Magnetic moments of Mo3Fe2B (P4132)

The starting structure is that of W3Re2C (P4132), with Re replaced by Fe, C replaced by B, and W replaced by Mo.

VASP relaxed the atoms and the lattice in PBE, with PBE PAW potentials (B, Fe_pv, Mo_pv), a 520 eV cutoff, Gaussian smearing of 0.1 eV and 4×4×4 k-points along the computed cell's own vectors. The spins are collinear and spin–orbit coupling is left out, so no moment has an orbital part. An atom's moment is the part within a sphere round it, so the atoms' moments needn't add up to the cell's. In a test, such moments on V to Ni lay typically 0.2 to 0.4 μB from measured ordered moments. In a test, a search of spin orders like the one below ended with antiparallel spins for three in four known antiferromagnets, and with parallel ones for seven in eight ferromagnets.

Computing times, on virtual CPUs of a shared Intel Xeon server
Method | k-points | Work | Runs | Total CPU time
PBE (VASP) | 4×4×4 | 1 cell of 24 atoms, relaxed | 5 | 2.5 h
A total includes any relaxation, mostly from another method's geometry, and further runs for band edges, spin states, other properties or references, whose cells and meshes can differ.

A machine-learned potential finds that the relaxed structure, once disturbed, distorts and gains about 66 meV per atom or more. The PBE formation energy is against the pure elements, each relaxed by the same method, and has no fitted corrections. In a test on known compounds, such values lay typically 0.05 eV per atom from measured enthalpies, and over 0.18 in one case of ten.

The crystal is cubic, P4132 (No. 213), with a = 6.790 Å. These and the sites are of the conventional cell, and the computed one has 24 atoms.

Element | Site | Position | Spin moment in PBE (μB)
B | 4a | 0.3750, 0.3750, 0.3750 | 0.02
Fe | 8c | 0.0651, 0.0651, 0.0651 | 2.20
Mo | 12d | 0.1250, 0.1942, 0.4442 | −0.12

Property | Method and value
Net spin moment of the 24-atom cell | PBE gives 16.15 μB
Formation energy | PBE gives 0.070 eV/atom
Volume | PBE gives 13.04 Å³ per atom

In PBE the state given has parallel spins, and no gap or one of under 0.1 eV. Its spins started with sizes of 3 μB on Fe. The crystal was first relaxed from a start with parallel spins, and two other patterns of signs were then tried at that geometry. The first state is the one given. The nearest other had antiparallel spins that don't cancel, with a net moment of 12.96 μB for this cell, and lay 42 meV per atom of Fe above it. An order that wasn't tried may lie lower. The relaxation kept the symmetry of the atoms and their starting spins. Any distortions of under 0.02 Å were then averaged out.

As the formation energy is positive, the crystal is unstable against its elements in this method.